Relaxed structures: MgAl2B6

Films of MgAl2B6 with (10-10) faces were cut to different thicknesses. Each has the bulk's composition, and bare surfaces. Indices refer to the conventional cell of the ordered crystal (P6/mmm). On the hexagonal axes of the simpler crystal in which Mg and Al aren't told apart, (10-10) is of the type {11-20}. The in-plane lattice was held at the bulk's, and all atoms relaxed.

The (10-10) surface of MgAl2B6 (P6/mmm), 4.5 Å film, relaxed in r2SCAN (VASP):
9
Lattice="5.2341 0 0 0 3.2851 0 0 0 16.0472" pbc="T T F"
Al 0 0 6.427
B 1.774 1.643 6.55
B 3.46 1.643 6.55
Mg 2.617 0 8.024
B 0.841 1.643 8.024
B 4.393 1.643 8.024
B 1.774 1.643 9.497
B 3.46 1.643 9.497
Al 0 0 9.62

The (10-10) surface of MgAl2B6 (P6/mmm), 4.5 Å film, relaxed in PBEsol (VASP):
9
Lattice="5.2411 0 0 0 3.2832 0 0 0 16.0472" pbc="T T F"
Al 0 0 6.433
B 1.777 1.642 6.55
B 3.464 1.642 6.55
Mg 2.621 0 8.024
B 0.842 1.642 8.024
B 4.399 1.642 8.024
B 1.777 1.642 9.497
B 3.464 1.642 9.497
Al 0 0 9.614

The (10-10) surface of MgAl2B6 (P6/mmm), 9.1 Å film, relaxed in r2SCAN (VASP):
18
Lattice="5.2341 0 0 0 3.2851 0 0 0 20.5884" pbc="T T F"
Al 0 0 6.409
B 1.785 1.643 6.543
B 3.449 1.643 6.543
Mg 2.617 0 7.982
B 0.849 1.643 8.011
B 4.385 1.643 8.011
Al 0 0 9.542
B 1.747 1.643 9.549
B 3.488 1.643 9.549
Al 2.617 0 11.047
B 0.871 1.643 11.039
B 4.364 1.643 11.039
Mg 0 0 12.607
B 1.768 1.643 12.577
B 3.466 1.643 12.577
B 0.832 1.643 14.045
B 4.402 1.643 14.045
Al 2.617 0 14.179

The (10-10) surface of MgAl2B6 (P6/mmm), 9.1 Å film, relaxed in PBEsol (VASP):
18
Lattice="5.2411 0 0 0 3.2832 0 0 0 20.5884" pbc="T T F"
Al 0 0 6.404
B 1.786 1.642 6.541
B 3.455 1.642 6.541
Mg 2.621 0 7.984
B 0.851 1.642 8.013
B 4.39 1.642 8.013
Al 0 0 9.533
B 1.749 1.642 9.549
B 3.492 1.642 9.549
B 0.872 1.642 11.04
B 4.369 1.642 11.04
Al 2.621 0 11.056
Mg 0 0 12.604
B 1.77 1.642 12.576
B 3.471 1.642 12.576
B 0.834 1.642 14.048
B 4.407 1.642 14.048
Al 2.621 0 14.185

The (10-10) surface of MgAl2B6 (P6/mmm), 13.6 Å film, relaxed in r2SCAN (VASP):
27
Lattice="5.2341 0 0 0 3.2851 0 0 0 25.1296" pbc="T T F"
Al 0 0 6.411
B 1.784 1.643 6.547
B 3.451 1.643 6.547
Mg 2.617 0 7.987
B 0.85 1.643 8.017
B 4.384 1.643 8.017
Al 0 0 9.542
B 1.748 1.643 9.554
B 3.486 1.643 9.554
Al 2.617 0 11.049
B 0.875 1.643 11.045
B 4.359 1.643 11.045
Mg 0 0 12.565
B 1.759 1.643 12.565
B 3.475 1.643 12.565
Al 2.617 0 14.081
B 0.875 1.643 14.085
B 4.359 1.643 14.085
Al 0 0 15.587
B 1.748 1.643 15.576
B 3.486 1.643 15.576
Mg 2.617 0 17.143
B 0.85 1.643 17.112
B 4.384 1.643 17.112
B 1.784 1.643 18.582
B 3.451 1.643 18.582
Al 0 0 18.718

The (10-10) surface of MgAl2B6 (P6/mmm), 13.6 Å film, relaxed in PBEsol (VASP):
27
Lattice="5.2411 0 0 0 3.2832 0 0 0 25.1296" pbc="T T F"
Al 0 0 6.41
B 1.786 1.642 6.545
B 3.455 1.642 6.545
Mg 2.621 0 7.99
B 0.851 1.642 8.016
B 4.39 1.642 8.016
Al 0 0 9.536
B 1.75 1.642 9.552
B 3.491 1.642 9.552
Al 2.621 0 11.05
B 0.876 1.642 11.043
B 4.365 1.642 11.043
Mg 0 0 12.565
B 1.761 1.642 12.565
B 3.48 1.642 12.565
Al 2.621 0 14.08
B 0.876 1.642 14.087
B 4.365 1.642 14.087
Al 0 0 15.593
B 1.75 1.642 15.578
B 3.491 1.642 15.578
Mg 2.621 0 17.14
B 0.851 1.642 17.114
B 4.39 1.642 17.114
B 1.786 1.642 18.584
B 3.455 1.642 18.584
Al 0 0 18.719

The (10-10) surface of MgAl2B6 (P6/mmm), 18.2 Å film, relaxed in r2SCAN (VASP):
36
Lattice="5.2341 0 0 0 3.2851 0 0 0 29.6708" pbc="T T F"
Al 0 0 6.42
B 1.785 1.643 6.554
B 3.449 1.643 6.554
Mg 2.617 0 7.994
B 0.849 1.643 8.021
B 4.385 1.643 8.021
Al 0 0 9.546
B 1.747 1.643 9.556
B 3.487 1.643 9.556
Al 2.617 0 11.048
B 0.877 1.643 11.049
B 4.357 1.643 11.049
Mg 0 0 12.57
B 1.757 1.643 12.569
B 3.477 1.643 12.569
Al 2.617 0 14.076
B 0.877 1.643 14.089
B 4.357 1.643 14.089
Al 0 0 15.594
B 1.74 1.643 15.582
B 3.494 1.643 15.582
Mg 2.617 0 17.101
B 0.86 1.643 17.102
B 4.374 1.643 17.102
Al 0 0 18.623
B 1.74 1.643 18.621
B 3.494 1.643 18.621
Al 2.617 0 20.125
B 0.87 1.643 20.115
B 4.364 1.643 20.115
B 1.768 1.643 21.65
B 3.466 1.643 21.65
Mg 0 0 21.676
B 0.832 1.643 23.117
B 4.402 1.643 23.117
Al 2.617 0 23.251

The (10-10) surface of MgAl2B6 (P6/mmm), 18.2 Å film, relaxed in PBEsol (VASP):
36
Lattice="5.2411 0 0 0 3.2832 0 0 0 29.6708" pbc="T T F"
Al 0 0 6.415
B 1.786 1.642 6.552
B 3.455 1.642 6.552
Mg 2.621 0 7.996
B 0.851 1.642 8.022
B 4.39 1.642 8.022
Al 0 0 9.541
B 1.75 1.642 9.555
B 3.491 1.642 9.555
B 0.877 1.642 11.048
B 4.364 1.642 11.048
Al 2.621 0 11.05
Mg 0 0 12.57
B 1.759 1.642 12.568
B 3.482 1.642 12.568
Al 2.621 0 14.078
B 0.877 1.642 14.089
B 4.364 1.642 14.089
Al 0 0 15.593
B 1.743 1.642 15.582
B 3.498 1.642 15.582
Mg 2.621 0 17.101
B 0.862 1.642 17.103
B 4.38 1.642 17.103
Al 0 0 18.621
B 1.743 1.642 18.623
B 3.498 1.642 18.623
Al 2.621 0 20.13
B 0.871 1.642 20.116
B 4.37 1.642 20.116
B 1.769 1.642 21.649
B 3.472 1.642 21.649
Mg 0 0 21.675
B 0.834 1.642 23.119
B 4.407 1.642 23.119
Al 2.621 0 23.256
